Crystal record: TbYIn2Al4 (P4/mmm)

TbYIn2Al4 was modelled from YGaAl2 (P4/mmm) by replacing Ga by In, then making a 1 + 1 superlattice of Y and Gd (001) planes, then replacing Gd by Tb.

Method
Structure relaxed by PBEsol in our DFT code. Also run on that structure: r2SCAN+SOC (VASP).

Computing times, on virtual CPUs of a shared AMD EPYC server
Method | k-points | One run
PBEsol (our DFT code) | 8×8×4 | 64 s on 2 CPUs
r2SCAN (our DFT code) | 8×8×4 | 94 s on 2 CPUs
r2SCAN+SOC (VASP) | 8×8×4 | not given
One run is the wall time to compute the 8-atom cell from scratch, at fixed geometry with those k-points, plus any analysis of its bands, orbitals and charges, which differs between methods.

PBEsol: Without U the 4f levels lie too near the Fermi level. r2SCAN+SOC: Without U the 4f levels lie too near the Fermi level; the spins' axis needn't be the easy one; such a functional's orbital moments tend to be too small, by 30 to 50% in metallic Fe and Co and several times over in CoO; the orbital moments and any gap depend on which of an open shell's states the run finds, which needn't be the lowest. Bulk TbYIn2Al4 was computed with parallel spins. At its relaxed geometry under PBEsol, the lower of two antiparallel starts ends within 15 meV per magnetic atom, so the true order is left open.

Structure
data_TbYIn2Al4
_symmetry_space_group_name_H-M 'P4/mmm'
_symmetry_Int_Tables_number 123
_cell_length_a 4.362
_cell_length_b 4.362
_cell_length_c 8.558
_cell_angle_alpha 90
_cell_angle_beta 90
_cell_angle_gamma 90
loop_
_atom_site_label
_atom_site_fract_x
_atom_site_fract_y
_atom_site_fract_z
Al1 0 0.5 0.2483
In1 0.5 0.5 0
In2 0.5 0.5 0.5
Tb1 0 0 0
Y1 0 0 0.5

Stability
At 0 K, PBEsol finds no imaginary vibration at the zone centre.

Properties
Method | Formation energy (eV/atom) | Spin moment per atom (μB) | Volume per atom (Å³) | Bulk modulus (GPa)
PBEsol | −0.433 | 0.72 | 20.36 | 74
r2SCAN+SOC | n/a | 0.74 | n/a | n/a

It has no band gap in PBEsol, and the states at the Fermi level are mainly Tb f.